Computed properties of ZrNbMn2 (Fm-3m)

The starting structure is a calculated one from the Alexandria database (agm002161979).

Method
We optimised the atoms and lattice with plane-wave r2SCAN in our DFT code, keeping the symmetry. We then ran r2SCAN-L (VASP) on the result. For comparison we relaxed it with PBEsol (our DFT code) and the machine-learned potential SevenNet-l3i5.

Computing times, on virtual CPUs of a shared AMD EPYC server
Method | k-points | One run
r2SCAN (our DFT code) | 10×10×10 | 38 s on 1 CPU
r2SCAN (VASP) | 10×10×10 | not given
PBEsol (our DFT code) | 10×10×10 | 22 s on 1 CPU
r2SCAN-L (VASP) | 10×10×10 | not given
r2SCAN (our DFT code, second run) | 10×10×10 | 26 s on 1 CPU
MS-PBEl (VASP) | 10×10×10 | not given
SevenNet-l3i5 | n/a | under 1 s on 1 CPU
PBEsol+DMFT (w2dynamics) | 10×10×10 | not given
One run is the wall time to compute the 4-atom cell from scratch, at fixed geometry with those k-points, plus any analysis of its bands, orbitals and charges, which differs between methods. DMFT's k-points and times are for primitive cells, which can have fewer atoms, and one run covers its bands and all the iterations of its loop.

r2SCAN tends to overstate a metal's moments. The formation energy's elemental references include antiferromagnetic fcc Mn. r2SCAN-L is an orbital-free form of r2SCAN, which takes the density's Laplacian in place of the kinetic energy density. The density of states is a broadened average over interpolated bands, and can be 20% or more from the value at the Fermi level itself. The spins were started parallel, and another order may lie lower.

Structure
data_ZrNbMn2
_symmetry_space_group_name_H-M 'Fm-3m'
_symmetry_Int_Tables_number 225
_cell_length_a 6.229
_cell_length_b 6.229
_cell_length_c 6.229
_cell_angle_alpha 90
_cell_angle_beta 90
_cell_angle_gamma 90
loop_
_atom_site_label
_atom_site_fract_x
_atom_site_fract_y
_atom_site_fract_z
Mn1 0.25 0.25 0.25
Zr1 0 0 0
Nb1 0 0 0.5

Stability
At 0 K, PBEsol finds no imaginary vibration at the zone centre. In r2SCAN it is unstable against its elements.

Properties
Property | r2SCAN | PBEsol | SevenNet-l3i5 | r2SCAN-L
Formation energy (eV/atom) | 0.074 | −0.103 | −0.051 | n/a
Spin moment per atom (μB) | 0.14 | 0.10 | n/a | 0.12
Volume per atom (Å³) | 15.11 | 14.64 | 15.70 | n/a
Bulk modulus (GPa) | n/a | 198 | 145 | n/a
Density of states at E_F (states/eV per atom) | 0.63 | 0.81 | n/a | 0.70
Shear modulus (GPa) | n/a | 70 | 25 | n/a

It has no band gap in r2SCAN, and the states at the Fermi level are mainly Mn d. The hybrid HSE06 in our DFT code has no result, as its electronic state failed the program's own checks. Dynamical mean-field theory (PBEsol+DMFT in w2dynamics; U = 6 eV and J = 0.76 eV on Mn d; U = 3 eV and J = 0.48 eV on Nb d) describes the paramagnet at 600 K. Such results depend on U and J. The paramagnet is a Fermi liquid. It has a mass enhancement of 1.4 and no large unscreened d moment.